Relaxed structures: CrS2

A uniaxial stress strained CrS2 along [1-100]. Positive strain is tensile. The atoms and the rest of the lattice relaxed, so that the only stress is the imposed one.

CrS2 (P-3m1), -2.4% uniaxial strain along [1-100], spin-polarized, relaxed in rev-vdW-DF2 (VASP):
{"group": "C2/m", "cell": {"a": 5.591, "b": 3.332, "c": 5.339, "beta": 90.6}, "sites": [["Cr", "2a", 0, 0, 0], ["S", "4i", 0.1661, 0.5, 0.2552]]}

CrS2 (P-3m1), -1.2% uniaxial strain along [1-100], spin-polarized, relaxed in rev-vdW-DF2 (VASP):
{"group": "C2/m", "cell": {"a": 5.659, "b": 3.319, "c": 5.323, "beta": 90.29}, "sites": [["Cr", "2a", 0, 0, 0], ["S", "4i", 0.1663, 0.5, 0.2549]]}

CrS2 (P-3m1), +1.2% uniaxial strain along [1-100], spin-polarized, relaxed in rev-vdW-DF2 (VASP):
{"group": "C2/m", "cell": {"a": 5.797, "b": 3.296, "c": 5.286, "beta": 90.27}, "sites": [["Cr", "2a", 0, 0, 0], ["S", "4i", 0.1671, 0.5, 0.7458]]}

CrS2 (P-3m1), +2.4% uniaxial strain along [1-100], spin-polarized, relaxed in rev-vdW-DF2 (VASP):
{"group": "C2/m", "cell": {"a": 5.866, "b": 3.285, "c": 5.263, "beta": 90.51}, "sites": [["Cr", "2a", 0, 0, 0], ["S", "4i", 0.1675, 0.5, 0.7459]]}

CrS2 (P-3m1), +2.4% uniaxial strain along [1-100], other dimensions held, spin-polarized, relaxed in rev-vdW-DF2 (VASP):
{"group": "C2/m", "cell": {"a": 5.866, "b": 3.307, "c": 5.306, "beta": 90.0}, "sites": [["Cr", "2a", 0, 0, 0], ["S", "4i", 0.1687, 0.5, 0.7483]]}
